Trigonal In3AlB2P3Sb3 from first principles

This crystal was derived from GaAlPSb (P3m1; itself made from AlSb by substitution) by replacing Ga by In, then replacing 66.7% of the Al by B in an ordered pattern.

How was it computed?
Structure relaxed by PBEsol in the program VASP. Also run on that structure: the hybrid HSE06@PBE (GPAW). Relaxed separately: the machine-learned potential PET-OMat-S.

Computing times, on virtual CPUs of a shared server
Method | k-points | One run
PBEsol (VASP) | 4×4×4 | not given
HSE06@PBE (GPAW) | 2×2×2 | 2.8 min on 2 CPUs
PET-OMat-S | n/a | under 1 s on 1 CPU
One run is the wall time to compute the 12-atom cell from scratch, at fixed geometry with those k-points, plus any analysis of its bands, orbitals and charges, which differs between methods.

The formation energy's elemental references include orthorhombic P.

Where are the atoms?
Trigonal, P31m (No. 157), with a = 6.941 Å, c = 6.673 Å
B 2b (1/3, 2/3, 0.023)
Al 1a (0, 0, 0.026)
P 2b (1/3, 2/3, 0.319), 1a (0, 0, 0.379)
In 3c (0, 0.3474, 0.484)
Sb 3c (0, 0.3737, 0.904)

Al has 1 P at 2.36 and 3 Sb at 2.72 Å; In has 3 P at 2.51 to 2.52 and 1 Sb at 2.81 Å; B has 1 P at 1.98 and 3 Sb at 2.33 Å.

What does the calculation predict?
Property | Method and value
Band gap (eV) | PBEsol gives 0.57, HSE06@PBE gives 1.25
Formation energy (eV/atom) | PBEsol gives 0.026, PET-OMat-S gives 0.001
Volume per atom (Å³) | PBEsol gives 23.20, PET-OMat-S gives 24.08
Bulk modulus (GPa) | PET-OMat-S gives 63
Harmonic-mean electron mass (m_e) | PBEsol gives 0.183
Harmonic-mean hole mass (m_e) | PBEsol gives 0.17

In PBEsol the gap is direct in this ordered cell; the valence edge is mainly P p and Sb p; the conduction edge is mainly In s and P s.

What is known of its stability?
At 0 K, PET-OMat-S finds no imaginary vibration in a supercell of 24 atoms. In PBEsol it is unstable against its elements.